Computed properties of SrPbSn2O6 (Imm2)

The starting structure is that of SrSnO3 (Imma), with half of the Sr replaced by Pb in one ordered arrangement.

Our DFT code relaxed the cell in PBEsol, with our DFT code's soft PAW datasets, plane waves to 420 eV, Gaussian smearing of 0.02 eV. That geometry also served for the hybrid HSE06 (our DFT code). A copy was also relaxed with the machine-learned potential MACE-MPA-0.

Computing times, on virtual CPUs of a shared AMD EPYC server
Method | k-points | One run
PBEsol (our DFT code) | 6×6×6 | 45 s on 1 CPU
r2SCAN (GPAW) | 6×6×6 | not given
MGGAC (VASP) | 6×6×6 | not given
HSE06 (our DFT code) | 3×3×3 | 41 s on 1 CPU
HISS (our DFT code) | 3×3×3 | 47 s on 1 CPU
HSE06+BSE (VASP) | 6×6×6 | not given
MACE-MPA-0 | n/a | under 1 s on 1 CPU
One run is the wall time to compute the 10-atom cell from scratch, at fixed geometry with those k-points, plus any analysis of its bands, orbitals and charges, which differs between methods. The time of a method with +BSE in its name includes its semilocal bands and screening, but not the run whose gap it borrows.

Spin-orbit coupling is left out of the properties listed below, though the crystal holds Pb.

The crystal is orthorhombic (Imm2). Its primitive cell in POSCAR format:
SrPbSn2O6
1.0
-2.8658 4.0248 2.8974
2.8658 -4.0248 2.8974
2.8658 4.0248 -2.8974
O Sr Sn Pb
6 1 2 1
Direct
0.4542 0.9998 0.9548
0.045 0.4994 0.0452
0.045 0.9998 0.5456
0.4542 0.4994 0.4544
0.5712 0.5712 0
0.9182 0.4182 0.5
0.4919 0.9919 0.5
0.2498 0.5006 0.7492
0.7513 0.5006 0.2508
0.0191 0.0191 0

At 0 K, PBEsol finds it unstable, with imaginary vibration at the zone centre (down to 53i cm⁻¹).

Band gap (eV): PBEsol gives 1.47, HSE06 gives 2.68
Formation energy (eV/atom): PBEsol gives −1.891, MACE-MPA-0 gives −1.967
Volume per atom (Å³): PBEsol gives 13.37, MACE-MPA-0 gives 13.90
Mean static permittivity: PBEsol gives 44.6
Bulk modulus (GPa): PBEsol gives 153, MACE-MPA-0 gives 132

In PBEsol the gap is indirect; the valence edge is mainly O p and Pb s; the conduction edge is mainly Sn s and O p. The hybrid HISS in our DFT code disagrees on the band gap, giving 3.40 eV. Excitons were added by the Bethe-Salpeter equation (HSE06+BSE, in VASP), on r2SCAN bands moved rigidly to the gap of HSE06. The equation's k-mesh and limited bands can put its refractive index 5% off, or 10% near the absorption edge. HSE06's gap is often 1 to 3 eV too narrow in a wide-gap crystal, and about 1 eV in a thin film, which puts the excitons too low by as much, and an index up to 15% too high. In HSE06+BSE, the mean refractive index at 589 nm is 2.34.